Relaxed structures: K3Ag2F7

In K3Ag2F7, one Ag atom in 4 was replaced by Cu, Zn or Au. All runs used one cell of 24 atoms, in which the atoms and the lattice relaxed.

K3Ag2F7 (Ccce), relaxed in PBEsol:
{"group": "Ccce", "origin": 2, "cell": {"a": 6.112, "b": 21.564, "c": 6.114}, "sites": [["Ag", "8f", 0, 0.1512, 0.75], ["F", "4b", 0, 0.25, 0.75], ["F", "8f", 0, 0.0511, 0.75], ["F", "16i", 0.2257, 0.1542, 0.0248], ["K", "4a", 0, 0.25, 0.25], ["K", "8f", 0, 0.0665, 0.25]]}

K3Ag2F7 (Ccce), relaxed in r2SCAN:
{"group": "Ccce", "origin": 2, "cell": {"a": 6.133, "b": 21.532, "c": 6.133}, "sites": [["Ag", "8f", 0, 0.151, 0.75], ["F", "4b", 0, 0.25, 0.75], ["F", "8f", 0, 0.0505, 0.75], ["F", "16i", 0.2401, 0.1543, 0.0096], ["K", "4a", 0, 0.25, 0.25], ["K", "8f", 0, 0.0676, 0.25]]}

Cu substituting for Ag in K3Ag2F7 (Ccce), 1 in 4, spin-polarized, relaxed in PBEsol:
24
Lattice="5.9839 0 -0.0033 -0.0033 0 5.9817 2.9919 -10.7874 -0.0017" pbc="T T T"
Ag 2.992 -8.662 -0.002
K 5.984 -6.778 -0.003
F 2.992 -6.454 -0.002
F 5.984 -4.258 -0.003
K 2.992 -3.902 -0.002
Ag 5.984 -2.145 -0.003
K 2.992 -0.094 -0.002
F 5.984 -0.053 -0.003
F 4.751 -8.763 1.237
F 1.596 -2.081 1.604
F 4.37 -2.081 1.599
F 7.742 -8.735 1.76
Ag 5.982 -8.71 2.988
K 2.99 -6.697 2.989
F 5.982 -6.458 2.988
F 2.99 -4.067 2.989
K 5.982 -3.911 2.988
Cu 2.99 -2.112 2.989
F 2.99 -0.173 2.989
K 5.982 -0.078 2.988
F 4.223 -8.735 4.216
F 1.61 -2.081 4.38
F 4.384 -2.081 4.375
F 7.213 -8.763 4.738

Zn substituting for Ag in K3Ag2F7 (Ccce), 1 in 4, relaxed in PBEsol:
24
Lattice="6.0554 0 -0.0021 -0.0021 0 6.0539 3.0277 -10.6447 -0.001" pbc="T T T"
Ag 3.028 -8.551 -0.001
K 6.055 -6.735 -0.002
F 3.028 -6.395 -0.001
F 6.055 -4.223 -0.002
K 3.028 -3.83 -0.001
Ag 6.055 -2.121 -0.002
K 3.028 -0.114 -0.001
F 6.055 -0.035 -0.002
F 4.696 -8.612 1.343
F 1.593 -2.035 1.62
F 4.432 -2.035 1.592
F 7.741 -8.597 1.669
Ag 6.054 -8.575 3.025
K 3.027 -6.661 3.026
F 6.054 -6.41 3.025
F 3.027 -4.101 3.026
K 6.054 -3.837 3.025
Zn 3.027 -2.116 3.026
F 3.027 -0.086 3.026
K 6.054 -0.101 3.025
F 4.368 -8.597 4.381
F 4.461 -2.035 4.432
F 1.622 -2.035 4.46
F 7.412 -8.612 4.707

Zn substituting for Ag in K3Ag2F7 (Ccce), 1 in 4, relaxed in r2SCAN:
24
Lattice="6.0526 0 -0.0022 -0.0022 0 6.0509 3.0263 -10.6788 -0.0011" pbc="T T T"
Ag 3.026 -8.584 -0.001
K 6.053 -6.76 -0.002
F 3.026 -6.415 -0.001
F 6.053 -4.232 -0.002
K 3.026 -3.839 -0.001
Ag 6.053 -2.126 -0.002
K 3.026 -0.115 -0.001
F 6.053 -0.042 -0.002
F 4.677 -8.646 1.36
F 1.604 -2.037 1.612
F 4.437 -2.037 1.603
F 7.719 -8.632 1.651
Ag 6.051 -8.606 3.023
K 3.025 -6.68 3.024
F 6.051 -6.423 3.023
F 3.025 -4.104 3.024
K 6.051 -3.844 3.023
Zn 3.025 -2.117 3.024
F 3.025 -0.096 3.024
K 6.051 -0.102 3.023
F 4.384 -8.632 4.395
F 1.614 -2.037 4.446
F 4.447 -2.037 4.437
F 7.426 -8.646 4.687

Au substituting for Ag in K3Ag2F7 (Ccce), 1 in 4, relaxed in PBEsol:
24
Lattice="6.1639 0 -0.0922 -0.0921 0 6.2251 3.0819 -10.8587 -0.0461" pbc="T T T"
K 6.164 -10.747 -0.092
K 6.164 -6.914 -0.092
F 6.164 -4.32 -0.092
Ag 6.164 -2.145 -0.092
F 6.164 -0.01 -0.092
Ag 3.082 -8.725 -0.046
F 3.082 -6.552 -0.046
K 3.082 -4.049 -0.046
F 4.387 -2.064 0.977
F 4.746 -8.794 1.337
F 7.792 -8.803 1.631
F 1.311 -2.084 2.066
Ag 6.118 -8.717 3.02
F 6.118 -6.483 3.02
K 6.118 -4.05 3.02
K 3.036 -10.718 3.066
K 3.036 -6.947 3.066
F 3.036 -4.187 3.066
Au 3.036 -2.134 3.066
F 3.036 -0.117 3.066
F 4.761 -2.084 4.067
F 4.444 -8.803 4.41
F 7.489 -8.794 4.704
F 1.685 -2.064 5.156

Au substituting for Ag in K3Ag2F7 (Ccce), 1 in 4, relaxed in r2SCAN:
24
Lattice="6.1725 0 -0.1043 -0.1048 0 6.2038 3.0863 -10.9353 -0.0522" pbc="T T T"
K 6.173 -10.806 -0.104
Ag 3.086 -8.789 -0.052
K 6.173 -6.967 -0.104
F 3.086 -6.597 -0.052
F 6.173 -4.356 -0.104
K 3.086 -4.081 -0.052
Ag 6.173 -2.157 -0.104
F 6.173 -0.008 -0.104
F 4.373 -2.063 0.951
F 4.719 -8.863 1.363
F 7.771 -8.875 1.575
F 1.306 -2.1 2.071
K 3.034 -10.783 3.05
Ag 6.12 -8.785 2.998
K 3.034 -7.003 3.05
F 6.12 -6.517 2.998
F 3.034 -4.187 3.05
K 6.12 -4.082 2.998
Au 3.034 -2.15 3.05
F 3.034 -0.154 3.05
F 4.761 -2.1 4.028
F 4.47 -8.875 4.42
F 7.521 -8.863 4.632
F 1.695 -2.063 5.149
